Relaxed structures: MgNiN

In MgNiN, every Mg atom was replaced by Ca or Zn. Each began in the structure of MgNiN, and the atoms and the lattice relaxed within its symmetry.

MgNiN (P4/mmm), relaxed in vdW-DF3-opt1 (Quantum ESPRESSO):
{"group": "P4/mmm", "cell": {"a": 3.102, "c": 3.554}, "sites": [["Mg", "1a", 0, 0, 0], ["N", "1c", 0.5, 0.5, 0], ["Ni", "1d", 0.5, 0.5, 0.5]]}

MgNiN (P4/mmm), relaxed in r2SCAN (VASP):
{"group": "P4/mmm", "cell": {"a": 3.098, "c": 3.559}, "sites": [["Mg", "1a", 0, 0, 0], ["N", "1c", 0.5, 0.5, 0], ["Ni", "1d", 0.5, 0.5, 0.5]]}

MgNiN (P4/mmm), relaxed in vdW-DF2 (SIESTA):
{"group": "P4/mmm", "cell": {"a": 3.176, "c": 3.687}, "sites": [["Mg", "1a", 0, 0, 0], ["N", "1c", 0.5, 0.5, 0], ["Ni", "1d", 0.5, 0.5, 0.5]]}

CaNiN (P4/mmm), relaxed in PBEsol (VASP):
{"group": "P4/mmm", "cell": {"a": 3.534, "c": 3.494}, "sites": [["Ca", "1a", 0, 0, 0], ["N", "1c", 0.5, 0.5, 0], ["Ni", "1d", 0.5, 0.5, 0.5]]}

ZnNiN (P4/mmm), unstable to distortion according to a learned potential, relaxed in vdW-DF3-opt1 (Quantum ESPRESSO):
{"group": "P4/mmm", "cell": {"a": 3.012, "c": 3.599}, "sites": [["N", "1c", 0.5, 0.5, 0], ["Ni", "1d", 0.5, 0.5, 0.5], ["Zn", "1a", 0, 0, 0]]}

ZnNiN (P4/mmm), unstable to distortion according to a learned potential, relaxed in r2SCAN (VASP):
{"group": "P4/mmm", "cell": {"a": 3.018, "c": 3.61}, "sites": [["N", "1c", 0.5, 0.5, 0], ["Ni", "1d", 0.5, 0.5, 0.5], ["Zn", "1a", 0, 0, 0]]}

ZnNiN (P4/mmm), unstable to distortion according to a learned potential, relaxed in vdW-DF2 (SIESTA):
{"group": "P4/mmm", "cell": {"a": 3.15, "c": 3.71}, "sites": [["N", "1c", 0.5, 0.5, 0], ["Ni", "1d", 0.5, 0.5, 0.5], ["Zn", "1a", 0, 0, 0]]}

ZnNiN (P4/mmm), held on the lattice of MgNiN, spin-polarized, relaxed in PBEsol (VASP):
{"group": "P4/mmm", "cell": {"a": 3.104, "c": 3.539}, "sites": [["N", "1c", 0.5, 0.5, 0], ["Ni", "1d", 0.5, 0.5, 0.5], ["Zn", "1a", 0, 0, 0]]}

ZnNiN (P4/mmm), held on the lattice of MgNiN, spin-polarized, relaxed in r2SCAN (VASP) (doubtful):
{"group": "P4/mmm", "cell": {"a": 3.098, "c": 3.559}, "sites": [["N", "1c", 0.5, 0.5, 0], ["Ni", "1d", 0.5, 0.5, 0.5], ["Zn", "1a", 0, 0, 0]]}
